Crystal record: LiLaAg2 (P4/mmm)

This crystal was modelled from LiAg (Pm-3m) by replacing 50% of the Li by La in an ordered pattern.

PBEsol: plane-wave DFT (GPAW), gave the structure
PET-OMAD-S: machine-learned potential, relaxed for itself
rSCAN: meta-GGA DFT (VASP), relaxed for itself
PBE: plane-wave DFT (VASP), relaxed for itself

Computing times, on virtual CPUs of a shared server
Method | k-points | One run
PBEsol (GPAW) | 7×7×11 | 81 s on 2 CPUs
PBE (VASP) | 7×7×11 | not given
rSCAN (VASP) | 7×7×11 | not given
PET-OMAD-S | n/a | under 1 s on 1 CPU
One run is the wall time to compute the 4-atom cell from scratch, at fixed geometry with those k-points, plus any analysis of its bands, orbitals and charges, which differs between methods.

The density of states is a broadened average over interpolated bands, and can be 20% or more from the value at the Fermi level itself. The Fermi velocity is from interpolated bands, which at times puts it 10 to 20% too low. The k-mesh alone can make changes of about 3% in the density of states, so its trend here is hardly resolved.

The crystal is tetragonal (P4/mmm). Its primitive cell in extended XYZ format, in Å:
4
Lattice="3.6737 0 3.6737 3.6737 0 -3.6737 0 3.3083 0" pbc="T T T"
Li 1.837 1.654 1.837
La 1.837 1.654 -1.837
Ag 0 0 0
Ag 3.674 0 0

Property | PBEsol | PET-OMAD-S | rSCAN | PBE
Formation energy (eV/atom) | −0.096 | −0.119 | −0.103 | −0.139
Volume per atom (Å³) | 22.32 | 22.92 | 23.35 | 23.85
Bulk modulus (GPa) | 48 | 43 | n/a | 40
Density of states at E_F (states/eV per atom) | 0.64 | n/a | 0.64 | 0.69
Shear modulus (GPa) | 18 | 15 | n/a | 15
Debye temperature from elasticity (K) | 194 | 179 | n/a | 181
Highest phonon at Γ (cm⁻¹) | 233 | 219 | n/a | 204
Mean Fermi velocity (10⁵ m/s) | 5.2 | n/a | 5.3 | 5.0

It has no band gap in PBEsol.

At 0 K, PBEsol finds it unstable, with imaginary vibration at the zone centre (down to 41i cm⁻¹).